Monoclinic Y2PdAu3Zn10 from first principles

Y2PdAu3Zn10 was derived from YAu2Zn5 (Immm) by replacing 25% of the Au by Pd in an ordered pattern.

PBEsol: plane-wave DFT (GPAW), gave the structure
PET-MAD-S 1.6: machine-learned potential, relaxed for itself

Computing times, on virtual CPUs of a shared Intel Xeon server
Method | k-points | One run
PBEsol (GPAW) | 5×5×5 | 8.6 min on 8 CPUs
PET-MAD-S 1.6 | n/a | under 1 s on 1 CPU
One run is the wall time to compute the 16-atom cell from scratch, at fixed geometry with those k-points, plus any analysis of its bands, orbitals and charges, which differs between methods.

The density of states is a broadened average over interpolated bands, and can be 20% or more from the value at the Fermi level itself.

The crystal is monoclinic (Cm). Its primitive cell in POSCAR format:
Y2PdAu3Zn10
1.0
1.8329 -3.7508 4.9971
1.8329 3.7508 4.9971
-7.3079 0 -0.0084
Zn Y Pd Au
10 2 1 3
Direct
0.5005 0.5005 0.5008
0.4982 0.4982 0.9982
0.5682 0.1779 0.1921
0.5443 0.1761 0.6744
0.4442 0.8203 0.8174
0.4288 0.8335 0.3137
0.1761 0.5443 0.6744
0.1779 0.5682 0.1921
0.8335 0.4288 0.3137
0.8203 0.4442 0.8174
0.9938 0.9938 0.9975
0.0104 0.0104 0.5046
0.2438 0.2438 0.3559
0.2374 0.2374 0.886
0.7627 0.7627 0.6201
0.7601 0.7601 0.1416

Method | Formation energy (eV/atom) | Volume per atom (Å³) | Density of states within 0.4 eV of E_F (states/eV per atom)
PBEsol | −0.374 | 17.11 | 0.37
PET-MAD-S 1.6 | −0.402 | 17.50 | n/a

It has no band gap in PBEsol.

At 0 K, PET-MAD-S 1.6 finds it unstable, with imaginary vibration at the zone centre (down to 37i cm⁻¹).